Tetragonal HfNiGeSi from first principles

This crystal was derived from HfCuGeSi (P4/nmm) by replacing Cu by Ni.

Structure relaxed by r2SCAN in the program VASP. Also run on that structure: the hybrid HSE06 (VASP). Relaxed separately: PBEsol (GPAW) and the machine-learned potential MACE-MPA-0.

Computing times, on virtual CPUs of a shared Intel Xeon server
Method | k-points | One run
r2SCAN (VASP) | 11×11×5 | not given
PBEsol (GPAW) | 11×11×5 | 2.9 min on 2 CPUs
r2SCAN+rVV10 (VASP) | 11×11×5 | not given
OFR2 (VASP) | 11×11×5 | not given
HSE06 (VASP) | 10×10×4 | not given
MACE-MPA-0 | n/a | under 1 s on 1 CPU
One run is the wall time to compute the 8-atom cell from scratch, at fixed geometry with those k-points, plus any analysis of its bands, orbitals and charges, which differs between methods. HSE06 (VASP) takes its exact exchange from every second k-point along each axis.

The properties listed below are for a state with no moment on Ni. HSE06 tends to make a metal's bands too wide and its moments too large, so a GGA is often nearer to measurement. The density of states is a broadened average over interpolated bands, and can be 20% or more from the value at the Fermi level itself.

The crystal is tetragonal (P4/nmm). Its primitive cell in POSCAR format:
HfNiGeSi
1.0
3.7487 0 0
0 3.7487 0
0 0 8.6957
Si Ni Ge Hf
2 2 2 2
Direct
0.5 0 0.8482
0 0.5 0.1518
0 0 0
0.5 0.5 0
0 0 0.5
0.5 0.5 0.5
0.5 0 0.2513
0 0.5 0.7487

Property | Method and value
Formation energy (eV/atom) | r2SCAN gives −0.606, PBEsol gives −0.676, MACE-MPA-0 gives −0.614
Volume per atom (Å³) | r2SCAN gives 15.28, PBEsol gives 15.11, MACE-MPA-0 gives 15.55
Bulk modulus (GPa) | MACE-MPA-0 gives 125
Density of states at E_F (states/eV per atom) | r2SCAN gives 0.51, HSE06 gives 0.35, PBEsol gives 0.54

It has no band gap in r2SCAN, and the states at the Fermi level are mainly Ni d and Hf d. It has none in HSE06 either.

At 0 K, MACE-MPA-0 finds no imaginary vibration in a supercell of 32 atoms.